Relaxed structures from a DFT study of interstitial F in Ge (Fd-3m)

They can include metastable forms and reference structures, such as a clean host or a free molecule. Learned potentials proposed many of the starting structures, and made any amorphous part.

A periodic cell (FGe54, charge -1), relaxed in DD-RSH-CAM:
55
Lattice="8.5147 -8.5147 0 8.5147 0 8.5147 0 -8.5147 8.5147" pbc="T T T"
Ge 7.809 -6.388 2.118
Ge 4.964 -3.547 2.117
Ge 2.152 -0.687 2.151
Ge 9.222 -10.646 3.526
Ge 6.389 -7.807 3.552
Ge 3.546 -4.967 3.552
Ge 7.813 -9.23 4.96
Ge 4.967 -6.388 4.965
Ge 10.629 -6.384 4.962
Ge 2.122 -3.543 4.959
Ge 7.815 -3.543 4.965
Ge 4.971 -0.734 4.959
Ge 9.231 -13.487 6.387
Ge 6.382 -10.637 6.384
Ge 12.066 -10.649 6.385
Ge 3.543 -7.81 6.391
Ge 9.221 -7.8 6.384
Ge 6.389 -4.963 6.392
Ge 7.801 -12.067 7.797
Ge 4.961 -9.235 7.803
Ge 10.647 -9.221 7.797
Ge 2.118 -6.393 7.804
Ge 7.815 -6.382 7.803
Ge 13.478 -6.383 7.804
Ge 10.65 -3.555 7.798
Ge 4.97 -3.539 7.804
Ge 7.789 -0.697 7.791
Ge 9.226 -16.343 9.236
Ge 6.38 -13.489 9.23
Ge 12.064 -13.484 9.207
Ge 3.526 -10.64 9.238
Ge 9.226 -10.644 9.225
Ge 14.923 -10.648 9.236
Ge 6.386 -7.806 9.206
Ge 12.071 -7.797 9.229
Ge 9.219 -4.945 9.238
Ge 10.648 -12.068 10.641
Ge 7.801 -9.223 10.639
Ge 13.485 -9.226 10.631
Ge 4.966 -6.39 10.596
Ge 10.641 -6.384 10.631
Ge 7.774 -3.577 10.669
Ge 12.093 -16.292 12.086
Ge 9.216 -13.486 12.071
Ge 14.866 -13.518 12.092
Ge 6.386 -10.659 12.068
Ge 12.065 -10.63 12.068
Ge 9.237 -7.804 12.066
F 13.476 -14.893 13.469
Ge 13.478 -12.041 13.475
Ge 10.634 -9.233 13.478
Ge 7.829 -6.39 13.476
Ge 14.887 -16.306 14.888
Ge 12.068 -13.484 14.896
Ge 9.222 -10.641 14.93
